Relaxed structures: HfVN2

In HfVN2, every V atom was replaced by Cr, Zr or Nb. Each began in the structure of HfVN2, and the atoms and the lattice relaxed within its symmetry.

HfVN2 (P4/mmm), unstable to distortion according to a learned potential, relaxed in PBE (Quantum ESPRESSO) (doubtful):
{"group": "P4/mmm", "cell": {"a": 3.09, "c": 4.375}, "sites": [["Hf", "1a", 0, 0, 0], ["N", "1b", 0, 0, 0.5], ["N", "1c", 0.5, 0.5, 0], ["V", "1d", 0.5, 0.5, 0.5]]}

HfNbN2 (P4/mmm), held on the lattice of HfVN2, relaxed in PBE (Quantum ESPRESSO):
{"group": "P4/mmm", "cell": {"a": 3.09, "c": 4.375}, "sites": [["Hf", "1a", 0, 0, 0], ["N", "1b", 0, 0, 0.5], ["N", "1c", 0.5, 0.5, 0], ["Nb", "1d", 0.5, 0.5, 0.5]]}
